Relaxed structures: Bi3Sb3Se2Te7

One point defect at a time was put into Bi3Sb3Se2Te7: Bi vacancy (next to 1 Se and 5 Te); Se interstitial; Bi interstitial. The perfect cell has 30 atoms. Its lattice was held, and the atoms relaxed.

Bi3Sb3Se2Te7 (P1), relaxed in r2SCAN+D3(BJ):
30
Lattice="0 8.5618 0 2.5061 0 -10.3052 -11.1309 -2.1404 0.0367" pbc="T T T"
Te 2.48 -0.001 -10.241
Te 2.48 4.28 -10.241
Bi -2.358 0 -8.25
Sb 1.22 2.144 -8.293
Bi -2.358 4.281 -8.25
Sb 1.22 6.425 -8.293
Bi -6.124 2.139 -8.226
Bi -6.124 6.42 -8.226
Se 0.097 0.001 -6.818
Se 0.097 4.281 -6.818
Te -7.513 -0.001 -6.535
Te -3.575 2.139 -6.474
Te -7.513 4.28 -6.535
Te -3.575 6.42 -6.474
Te -5.041 0 -3.711
Te -5.041 4.281 -3.711
Te -8.761 2.141 -3.644
Te -8.761 6.422 -3.644
Se -1.088 2.14 -3.548
Se -1.088 6.421 -3.548
Bi -2.391 -0.002 -2.077
Bi -2.391 4.279 -2.077
Sb -9.966 0.001 -1.962
Sb -6.234 2.142 -2.01
Sb -9.966 4.282 -1.962
Sb -6.234 6.423 -2.01
Te -3.706 2.141 -0.109
Te -3.706 6.422 -0.109
Te -7.413 -0.001 0.019
Te -7.413 4.28 0.019

Bi3Sb3Se2Te7 (P1), relaxed in rVV10:
30
Lattice="0 8.7632 0 2.5627 0 -10.1893 -11.4059 -2.1908 0.0306" pbc="T T T"
Te 2.523 -0.002 -10.107
Te 2.523 4.38 -10.107
Bi -2.414 0.001 -8.118
Bi -6.28 2.191 -8.092
Sb 1.229 2.198 -8.12
Bi -2.414 4.382 -8.118
Bi -6.28 6.572 -8.092
Sb 1.229 6.58 -8.12
Se 0.069 0.001 -6.621
Se 0.069 4.383 -6.621
Te -7.69 -0.001 -6.374
Te -7.69 4.381 -6.374
Te -3.668 2.189 -6.326
Te -3.668 6.57 -6.326
Te -5.143 0 -3.76
Te -5.143 4.382 -3.76
Te -8.983 2.192 -3.699
Te -8.983 6.574 -3.699
Se -1.121 2.189 -3.627
Se -1.121 6.571 -3.627
Bi -2.435 -0.005 -2.121
Bi -2.435 4.377 -2.121
Sb -10.219 0 -2
Sb -6.381 2.193 -2.039
Sb -10.219 4.381 -2
Sb -6.381 6.574 -2.039
Te -3.79 2.192 -0.121
Te -3.79 6.573 -0.121
Te -7.598 -0.001 0.015
Te -7.598 4.38 0.015

Bi3Sb3Se2Te7 (P1), relaxed in r2SCAN+rVV10:
30
Lattice="0 8.565 0 2.5042 0 -10.3084 -11.1341 -2.1412 0.0338" pbc="T T T"
Te 2.478 -0.001 -10.245
Te 2.478 4.282 -10.245
Bi -2.362 0 -8.256
Sb 1.216 2.146 -8.293
Bi -2.362 4.283 -8.256
Sb 1.216 6.428 -8.293
Bi -6.129 2.14 -8.228
Bi -6.129 6.422 -8.228
Se 0.092 0 -6.817
Se 0.092 4.283 -6.817
Te -7.517 -0.001 -6.535
Te -3.578 2.139 -6.476
Te -7.517 4.281 -6.535
Te -3.578 6.422 -6.476
Te -5.041 0 -3.719
Te -5.041 4.283 -3.719
Te -8.763 2.142 -3.649
Se -1.088 2.141 -3.553
Te -8.763 6.424 -3.649
Se -1.088 6.423 -3.553
Bi -2.392 -0.003 -2.081
Bi -2.392 4.28 -2.081
Sb -9.968 0.001 -1.963
Sb -6.236 2.143 -2.014
Sb -9.968 4.283 -1.963
Sb -6.236 6.426 -2.014
Te -3.706 2.142 -0.109
Te -3.706 6.425 -0.109
Te -7.416 -0.001 0.017
Te -7.416 4.282 0.017

A neutral Bi vacancy (next to 1 Se and 5 Te) in Bi3Sb3Se2Te7 (P1), 30-atom cell, relaxed in r2SCAN+D3(BJ):
29
Lattice="0 8.5618 0 2.5061 0 -10.3052 -11.1309 -2.1404 0.0367" pbc="T T T"
Te -8.611 6.342 -10.257
Te -4.895 4.21 -10.245
Sb 1.082 6.695 -8.363
Sb 1.083 2.13 -8.211
Bi -2.397 4.383 -8.155
Bi -5.953 6.455 -8.175
Bi -6.192 2.262 -8.007
Se 0.039 0.064 -6.91
Se 0.065 4.155 -6.773
Te -3.466 6.656 -6.602
Te -7.526 -0.02 -6.508
Te -7.553 4.382 -6.535
Te -3.776 2.374 -6.046
Te -4.809 4.073 -4.088
Te -5.051 -0.111 -3.726
Te -8.752 2.086 -3.735
Te -8.735 6.397 -3.694
Se -1.083 2.056 -3.527
Se -1.05 6.373 -3.531
Sb -6.13 2.097 -2.167
Bi -2.338 -0.035 -2.056
Sb -9.938 0.036 -2.016
Sb -10.002 4.229 -1.983
Bi -2.412 4.177 -1.904
Sb -6.39 6.517 -1.927
Te -7.317 -0.027 -0.148
Te -3.739 2.062 -0.111
Te -3.736 6.348 -0.07
Te -11.072 2.095 -0.004

A neutral Bi vacancy (next to 1 Se and 5 Te) in Bi3Sb3Se2Te7 (P1), 30-atom cell, relaxed in rVV10:
29
Lattice="0 8.7632 0 2.5627 0 -10.1893 -11.4059 -2.1908 0.0306" pbc="T T T"
Te -8.806 2.13 -10.152
Te -8.841 6.482 -10.112
Sb 1.073 6.817 -8.153
Bi -2.445 4.481 -8.073
Sb 1.076 2.14 -8.047
Bi -6.118 6.62 -8.041
Bi -6.353 2.299 -7.942
Se 0.002 0.033 -6.664
Se 0.042 4.284 -6.602
Te -3.538 6.824 -6.467
Te -7.69 -0.025 -6.363
Te -7.721 4.463 -6.375
Te -3.83 2.389 -5.992
Te -4.899 4.234 -4.082
Te -5.137 -0.111 -3.763
Te -8.962 2.141 -3.775
Te -8.971 6.553 -3.738
Se -1.102 2.117 -3.591
Se -1.109 6.515 -3.613
Sb -6.29 2.17 -2.165
Bi -2.375 -0.027 -2.113
Sb -10.204 0.049 -2.008
Sb -10.276 4.33 -2.033
Sb -6.548 6.677 -1.959
Bi -2.478 4.29 -1.93
Te -7.481 -0.014 -0.117
Te -3.827 2.105 -0.103
Te -3.813 6.512 -0.088
Te -7.579 4.3 0.021

A neutral Bi vacancy (next to 1 Se and 5 Te) in Bi3Sb3Se2Te7 (P1), 30-atom cell, relaxed in r2SCAN+rVV10:
29
Lattice="0 8.565 0 2.5042 0 -10.3084 -11.1341 -2.1412 0.0338" pbc="T T T"
Te -4.9 4.21 -10.252
Te -8.615 6.346 -10.264
Sb 1.08 6.695 -8.361
Sb 1.082 2.13 -8.215
Bi -2.401 4.382 -8.163
Bi -5.96 6.454 -8.179
Bi -6.193 2.26 -8.01
Se 0.036 0.064 -6.906
Se 0.063 4.158 -6.776
Te -3.47 6.656 -6.604
Te -7.527 -0.021 -6.508
Te -7.556 4.381 -6.532
Te -3.776 2.373 -6.048
Te -4.811 4.08 -4.091
Te -5.05 -0.111 -3.733
Te -8.754 2.086 -3.743
Te -8.74 6.401 -3.703
Se -1.085 2.06 -3.531
Se -1.054 6.374 -3.538
Sb -6.134 2.099 -2.172
Bi -2.339 -0.033 -2.059
Sb -9.942 0.037 -2.015
Sb -10.007 4.232 -1.99
Bi -2.414 4.18 -1.905
Sb -6.391 6.517 -1.933
Te -7.321 -0.029 -0.149
Te -3.739 2.062 -0.109
Te -3.737 6.353 -0.068
Te -11.077 2.097 -0.003

A neutral Se interstitial in Bi3Sb3Se2Te7 (P1), 30-atom cell, relaxed in r2SCAN+D3(BJ):
31
Lattice="0 8.5618 0 2.5061 0 -10.3052 -11.1309 -2.1404 0.0367" pbc="T T T"
Te -1.248 6.454 -10.255
Te -4.966 0.072 -10.196
Te 2.483 0.061 -10.219
Te -1.348 2.15 -10.238
Te -4.958 4.362 -10.235
Te 2.469 4.405 -10.248
Sb 1.203 2.29 -8.36
Sb 1.202 6.593 -8.289
Bi -2.429 0.053 -8.136
Bi -6.196 2.241 -8.127
Bi -2.425 4.339 -8.13
Bi -6.166 6.533 -8.139
Se 0.119 4.264 -6.878
Se 0.108 0.107 -6.849
Te -7.581 0.098 -6.491
Te -7.575 4.378 -6.465
Te -3.652 2.194 -6.368
Te -3.674 6.462 -6.373
Se -1.226 5.104 -4.14
Se -0.78 7.377 -3.766
Te -5.078 0.072 -3.64
Te -8.813 2.254 -3.595
Te -5.137 4.326 -3.613
Te -8.645 6.603 -3.558
Se -1.209 2.117 -3.363
Sb -6.362 2.226 -1.997
Bi -2.543 0.102 -1.879
Bi -2.56 4.22 -1.931
Sb -9.881 4.567 -1.902
Sb -6.243 6.539 -1.894
Sb -9.991 0.179 -1.836

A neutral Se interstitial in Bi3Sb3Se2Te7 (P1), 30-atom cell, relaxed in rVV10:
31
Lattice="0 8.7632 0 2.5627 0 -10.1893 -11.4059 -2.1908 0.0306" pbc="T T T"
Te -1.281 6.615 -10.165
Te -8.857 -2.134 -10.072
Te -5.087 0.073 -10.075
Te -1.413 2.175 -10.106
Te -5.069 4.467 -10.109
Te 2.534 4.528 -10.142
Sb 1.221 2.313 -8.217
Sb 1.237 6.734 -8.163
Bi -2.509 0.058 -7.978
Bi -6.356 2.296 -8.001
Bi -2.486 4.442 -8.005
Bi -6.317 6.695 -7.997
Se 0.104 0.153 -6.693
Se 0.124 4.362 -6.747
Te -7.761 0.103 -6.337
Te -7.759 4.479 -6.316
Te -3.751 2.256 -6.214
Te -3.771 6.599 -6.212
Se -1.257 5.208 -4.108
Se -0.795 7.549 -3.778
Te -5.185 0.08 -3.691
Te -9.042 2.316 -3.659
Te -5.25 4.432 -3.65
Te -8.877 6.755 -3.619
Se -1.231 2.174 -3.439
Sb -6.531 2.279 -2.03
Bi -2.601 0.117 -1.903
Sb -10.245 0.172 -1.911
Bi -2.653 4.312 -1.884
Sb -10.123 4.658 -1.896
Sb -6.408 6.699 -1.938

A neutral Se interstitial in Bi3Sb3Se2Te7 (P1), 30-atom cell, relaxed in r2SCAN+rVV10:
31
Lattice="0 8.565 0 2.5042 0 -10.3084 -11.1341 -2.1412 0.0338" pbc="T T T"
Te 2.467 4.408 -10.251
Te -1.252 6.456 -10.258
Te -4.969 0.073 -10.2
Te 2.482 0.062 -10.223
Te -1.352 2.15 -10.242
Te -4.961 4.363 -10.24
Sb 1.202 2.289 -8.366
Sb 1.199 6.594 -8.289
Bi -2.434 0.053 -8.138
Bi -6.199 2.242 -8.13
Bi -2.428 4.341 -8.134
Bi -6.169 6.535 -8.142
Se 0.116 4.266 -6.879
Se 0.105 0.108 -6.849
Te -7.584 0.098 -6.494
Te -7.578 4.38 -6.466
Te -3.655 2.196 -6.367
Te -3.677 6.464 -6.372
Se -1.229 5.104 -4.143
Se -0.781 7.38 -3.77
Te -5.077 0.072 -3.646
Te -8.817 2.256 -3.602
Te -5.137 4.329 -3.619
Te -8.647 6.605 -3.565
Se -1.209 2.118 -3.367
Sb -6.364 2.227 -2.002
Bi -2.543 0.101 -1.881
Bi -2.562 4.222 -1.931
Sb -9.885 4.568 -1.907
Sb -6.245 6.542 -1.897
Sb -9.995 0.178 -1.839

A neutral Bi interstitial in Bi3Sb3Se2Te7 (P1), 30-atom cell, relaxed in r2SCAN+D3(BJ):
31
Lattice="0 8.5618 0 2.5061 0 -10.3052 -11.1309 -2.1404 0.0367" pbc="T T T"
Bi -2.495 4.189 -8.406
Bi -6.249 6.346 -8.385
Sb 1.26 6.433 -8.443
Bi -6.102 2.081 -8.29
Sb 1.257 2.247 -8.318
Bi -2.565 -0.198 -8.137
Se 0.143 4.404 -7.087
Te -7.458 -0.009 -6.65
Te -7.547 4.212 -6.642
Te -3.655 2.083 -6.497
Te -3.854 6.22 -6.532
Bi -0.355 7.565 -6.188
Se 0.152 1.589 -6.016
Te -5.094 -0.077 -3.804
Te -8.817 2.082 -3.758
Te -5.082 4.199 -3.761
Te -8.753 6.368 -3.726
Se -1.248 6.257 -3.482
Se -1.349 2.103 -3.415
Bi -2.541 -0.069 -2.06
Sb -6.326 2.055 -2.149
Sb -10.013 4.24 -2.062
Sb -6.299 6.336 -2.095
Sb -9.989 -0.029 -1.962
Bi -2.576 4.134 -1.909
Te -7.542 -0.074 -0.134
Te -0.067 -0.009 -0.127
Te -7.459 4.226 -0.1
Te 0.013 4.235 -0.102
Te -3.824 6.38 -0.072
Te -3.844 1.979 -0.045

A neutral Bi interstitial in Bi3Sb3Se2Te7 (P1), 30-atom cell, relaxed in rVV10:
31
Lattice="0 8.7632 0 2.5627 0 -10.1893 -11.4059 -2.1908 0.0306" pbc="T T T"
Sb 1.309 2.295 -8.284
Sb 1.303 6.55 -8.311
Bi -2.54 4.302 -8.226
Bi -6.403 6.484 -8.231
Bi -2.676 -0.164 -8.066
Bi -6.251 2.142 -8.141
Se 0.117 4.484 -6.912
Te -7.653 -0.008 -6.52
Te -7.73 4.307 -6.466
Te -3.941 6.392 -6.374
Te -3.741 2.137 -6.328
Bi -0.421 7.745 -6.119
Se 0.205 1.597 -5.917
Te -5.205 -0.077 -3.836
Te -9.029 2.135 -3.81
Te -5.203 4.293 -3.789
Te -8.95 6.523 -3.776
Se -1.433 2.164 -3.46
Se -1.294 6.387 -3.486
Sb -6.486 2.096 -2.166
Bi -2.614 -0.075 -2.064
Sb -10.222 4.34 -2.087
Sb -6.451 6.482 -2.111
Sb -10.248 -0.025 -2.006
Bi -2.654 4.238 -1.922
Te -7.765 -0.077 -0.142
Te -0.071 -0.01 -0.107
Te -11.37 2.153 -0.098
Te -7.636 4.328 -0.099
Te -3.92 6.535 -0.057
Te -3.946 2.022 -0.027

A neutral Bi interstitial in Bi3Sb3Se2Te7 (P1), 30-atom cell, relaxed in r2SCAN+rVV10:
31
Lattice="0 8.565 0 2.5042 0 -10.3084 -11.1341 -2.1412 0.0338" pbc="T T T"
Bi -2.497 4.191 -8.408
Bi -6.251 6.348 -8.389
Sb 1.258 6.438 -8.446
Bi -6.103 2.081 -8.293
Sb 1.254 2.247 -8.323
Bi -2.567 -0.199 -8.138
Se 0.136 4.409 -7.087
Te -7.463 -0.01 -6.653
Te -7.551 4.213 -6.644
Te -3.657 2.083 -6.495
Te -3.858 6.221 -6.531
Bi -0.355 7.57 -6.186
Se 0.148 1.596 -6.016
Te -5.093 -0.077 -3.811
Te -8.82 2.083 -3.768
Te -5.082 4.2 -3.766
Te -8.756 6.372 -3.734
Se -1.253 6.257 -3.485
Se -1.352 2.104 -3.418
Sb -6.327 2.055 -2.153
Bi -2.542 -0.071 -2.063
Sb -10.015 4.241 -2.067
Sb -6.301 6.339 -2.099
Sb -9.991 -0.028 -1.968
Bi -2.578 4.134 -1.907
Te -7.543 -0.074 -0.136
Te -0.066 -0.007 -0.127
Te -7.462 4.227 -0.104
Te 0.013 4.238 -0.101
Te -3.827 6.383 -0.072
Te -3.848 1.977 -0.044
